Crystal record: BaAl2PbO6 (I-42m)

This crystal was derived from BaAl2ZrO6 (I-42m; itself made from LaAlO3 by substitution) by replacing Zr by Sn, then replacing Sn by Pb.

Method
The geometry is from PBEsol (GPAW, 800 eV cutoff) under symmetry constraints. Single-point runs followed with r2SCAN (VASP). Values from the machine-learned potential MACE-MPA-0+D3(BJ) follow a separate relaxation.

Computing times, on virtual CPUs of a shared server
Method | k-points | One run
PBEsol (GPAW) | 6×6×6 | 3.1 min on 2 CPUs
r2SCAN (VASP) | 6×6×6 | not given
MACE-MPA-0+D3(BJ) | n/a | under 1 s on 1 CPU
One run is the wall time to compute the 10-atom cell from scratch, at fixed geometry with those k-points, plus any analysis of its bands, orbitals and charges, which differs between methods.

A machine-learned potential finds that this structure, once disturbed, distorts and gains at least 30 meV per atom. Spin-orbit coupling is left out of the properties listed below, though the crystal holds Pb.

Structure
The crystal is tetragonal (I-42m). Its primitive cell in POSCAR format:
BaAl2PbO6
1.0
-2.7025 2.7025 3.8342
2.7025 -2.7025 3.8342
2.7025 2.7025 -3.8342
O Al Pb Ba
6 2 1 1
Direct
0.5237 0.5237 0.6116
0.9121 0.9121 0.3884
0.0879 0.4763 0
0.4763 0.0879 0
0.5 0 0.5
0 0.5 0.5
0.75 0.25 0.5
0.25 0.75 0.5
0.5 0.5 0
0 0 0

Pb has 4 O at 2.24 Å.

Stability
At 0 K, MACE-MPA-0+D3(BJ) finds it unstable, with imaginary vibration at the zone centre (down to 112i cm⁻¹).

Properties
Property | Method and value
Band gap (eV) | PBEsol gives 0.00, r2SCAN gives 0.14
Formation energy (eV/atom) | PBEsol gives −2.265, MACE-MPA-0+D3(BJ) gives −2.441
Volume per atom (Å³) | PBEsol gives 11.20, MACE-MPA-0+D3(BJ) gives 11.43

It has no band gap in PBEsol.